Crystal record: Ni2Mo (P63/mmc)

Ni2Mo was derived from Fe2Mo (Cmcm) by replacing Fe by Ni.

Method
PBE: plane-wave DFT (VASP), gave the structure
PET-OMat-S: machine-learned potential, relaxed for itself
LAK: meta-GGA DFT (VASP), at the PBE geometry

Computing times, on virtual CPUs of a shared server
Method | k-points | One run
PBE (VASP) | 8×8×4 | 73 s on 4 CPUs
LAK (VASP) | 8×8×4 | 4.1 min on 8 CPUs
PET-OMat-S | n/a | under 1 s on 1 CPU
One run is the wall time to compute the 12-atom cell from scratch, at fixed geometry with those k-points, plus any analysis of its bands, orbitals and charges, which differs between methods.

The density of states is a broadened average over interpolated bands, and can be 20% or more from the value at the Fermi level itself. The properties listed below are for a state with no moment on Ni.

Structure
data_Ni2Mo
_symmetry_space_group_name_H-M 'P63/mmc'
_symmetry_Int_Tables_number 194
_cell_length_a 4.693
_cell_length_b 4.693
_cell_length_c 7.721
_cell_angle_alpha 90
_cell_angle_beta 90
_cell_angle_gamma 120
loop_
_atom_site_label
_atom_site_fract_x
_atom_site_fract_y
_atom_site_fract_z
Ni1 0.3383 0.1692 0.25
Ni2 0 0 0
Mo1 0.3333 0.6667 0.0576

Stability
At 0 K, PET-OMat-S finds no imaginary vibration in a supercell of 48 atoms.

Properties
Property | Method and value
Formation energy (eV/atom) | PBE gives −0.002, PET-OMat-S gives −0.020
Volume per atom (Å³) | PBE gives 12.27, PET-OMat-S gives 12.17
Bulk modulus (GPa) | PET-OMat-S gives 232
Density of states within 0.4 eV of E_F (states/eV per atom) | PBE gives 1.46, LAK gives 1.33

It has no band gap in PBE, and the states at the Fermi level are mainly Ni d and Mo d. The force field EAM disagrees on the bulk modulus, giving 157 GPa.